Relaxed structures: Sc5AlN6

In Sc5AlN6, every Al atom was replaced by Ga or In. Each began in the structure of Sc5AlN6, and the atoms and the lattice relaxed within its symmetry.

Sc5InN6 (C2/m), relaxed in PBEsol (SIESTA):
{"group": "C2/m", "cell": {"a": 16.527, "b": 3.196, "c": 5.522, "beta": 109.3}, "sites": [["In", "2d", 0, 0.5, 0.5], ["N", "4i", 0.0854, 0.5, 0.9303], ["N", "4i", 0.0881, 0, 0.4134], ["N", "4i", 0.2486, 0.5, 0.7517], ["Sc", "2a", 0, 0, 0], ["Sc", "4i", 0.1672, 0.5, 0.3339], ["Sc", "4i", 0.1674, 0, 0.8347]]}
